Relaxed structures: BaPbSn2O6

Biaxial strain was applied to BaPbSn2O6 in the (001) plane. Positive strain is tensile. Indices refer to the conventional cell of the ordered crystal (Amm2). On the cubic axes of the simpler crystal in which Ba and Pb aren't told apart, (001) is of the type {110}. The atoms and the rest of the lattice relaxed, so that the only stress is the imposed one.

BaPbSn2O6 (Amm2), -1% biaxial strain in the (001) plane, relaxed in PBEsol:
{"group": "Amm2", "cell": {"a": 8.117, "b": 5.74, "c": 5.875}, "sites": [["Ba", "2a", 0, 0, 0.0045], ["O", "2a", 0, 0, 0.5051], ["O", "2b", 0.5, 0, 0.5354], ["O", "8f", 0.2507, 0.2411, 0.765], ["Pb", "2b", 0.5, 0, 0.9499], ["Sn", "4c", 0.2513, 0, 0.5014]]}

BaPbSn2O6 (Amm2), -1% biaxial strain in the (001) plane, relaxed in r2SCAN:
{"group": "Amm2", "cell": {"a": 8.131, "b": 5.748, "c": 5.878}, "sites": [["Ba", "2a", 0, 0, 0.0058], ["O", "2a", 0, 0, 0.5057], ["O", "2b", 0.5, 0, 0.5342], ["O", "8f", 0.2516, 0.2426, 0.7642], ["Pb", "2b", 0.5, 0, 0.9505], ["Sn", "4c", 0.2515, 0, 0.5023]]}

BaPbSn2O6 (Amm2), -0.5% biaxial strain in the (001) plane, relaxed in PBEsol:
{"group": "Amm2", "cell": {"a": 8.158, "b": 5.769, "c": 5.855}, "sites": [["Ba", "2a", 0, 0, 0.0042], ["O", "2a", 0, 0, 0.5046], ["O", "2b", 0.5, 0, 0.535], ["O", "8f", 0.2507, 0.2406, 0.7654], ["Pb", "2b", 0.5, 0, 0.9497], ["Sn", "4c", 0.2513, 0, 0.5013]]}

BaPbSn2O6 (Amm2), -0.5% biaxial strain in the (001) plane, relaxed in r2SCAN:
{"group": "Amm2", "cell": {"a": 8.172, "b": 5.777, "c": 5.858}, "sites": [["Ba", "2a", 0, 0, 0.0055], ["O", "2a", 0, 0, 0.5053], ["O", "2b", 0.5, 0, 0.534], ["O", "8f", 0.2516, 0.2422, 0.7645], ["Pb", "2b", 0.5, 0, 0.9504], ["Sn", "4c", 0.2515, 0, 0.5022]]}

BaPbSn2O6 (Amm2), +0.5% biaxial strain in the (001) plane, relaxed in PBEsol:
{"group": "Amm2", "cell": {"a": 8.24, "b": 5.827, "c": 5.815}, "sites": [["Ba", "2a", 0, 0, 0.0033], ["O", "2a", 0, 0, 0.5035], ["O", "2b", 0.5, 0, 0.5341], ["O", "8f", 0.2506, 0.2395, 0.7665], ["Pb", "2b", 0.5, 0, 0.9492], ["Sn", "4c", 0.2512, 0, 0.501]]}

BaPbSn2O6 (Amm2), +0.5% biaxial strain in the (001) plane, relaxed in r2SCAN:
{"group": "Amm2", "cell": {"a": 8.254, "b": 5.835, "c": 5.82}, "sites": [["Ba", "2a", 0, 0, 0.0048], ["O", "2a", 0, 0, 0.5044], ["O", "2b", 0.5, 0, 0.5336], ["O", "8f", 0.2515, 0.2415, 0.7652], ["Pb", "2b", 0.5, 0, 0.95], ["Sn", "4c", 0.2515, 0, 0.502]]}

BaPbSn2O6 (Amm2), +1% biaxial strain in the (001) plane, relaxed in PBEsol:
{"group": "Amm2", "cell": {"a": 8.281, "b": 5.856, "c": 5.796}, "sites": [["Ba", "2a", 0, 0, 0.0028], ["O", "2a", 0, 0, 0.503], ["O", "2b", 0.5, 0, 0.5336], ["O", "8f", 0.2506, 0.2389, 0.767], ["Pb", "2b", 0.5, 0, 0.9488], ["Sn", "4c", 0.2512, 0, 0.5008]]}

BaPbSn2O6 (Amm2), +1% biaxial strain in the (001) plane, relaxed in r2SCAN:
{"group": "Amm2", "cell": {"a": 8.295, "b": 5.864, "c": 5.801}, "sites": [["Ba", "2a", 0, 0, 0.0045], ["O", "2a", 0, 0, 0.5041], ["O", "2b", 0.5, 0, 0.5334], ["O", "8f", 0.2515, 0.2411, 0.7656], ["Pb", "2b", 0.5, 0, 0.9497], ["Sn", "4c", 0.2515, 0, 0.5019]]}

BaPbSn2O6 (Amm2), +1% biaxial strain in the (001) plane, other dimensions held, relaxed in PBEsol:
{"group": "Amm2", "cell": {"a": 8.281, "b": 5.856, "c": 5.835}, "sites": [["Ba", "2a", 0, 0, 0.0027], ["O", "2a", 0, 0, 0.5033], ["O", "2b", 0.5, 0, 0.5344], ["O", "8f", 0.2505, 0.2388, 0.7673], ["Pb", "2b", 0.5, 0, 0.9462], ["Sn", "4c", 0.2511, 0, 0.5008]]}

BaPbSn2O6 (Amm2), +1% biaxial strain in the (001) plane, other dimensions held, relaxed in r2SCAN:
{"group": "Amm2", "cell": {"a": 8.295, "b": 5.864, "c": 5.839}, "sites": [["Ba", "2a", 0, 0, 0.0045], ["O", "2a", 0, 0, 0.5043], ["O", "2b", 0.5, 0, 0.5341], ["O", "8f", 0.2514, 0.241, 0.7659], ["Pb", "2b", 0.5, 0, 0.9472], ["Sn", "4c", 0.2514, 0, 0.5019]]}
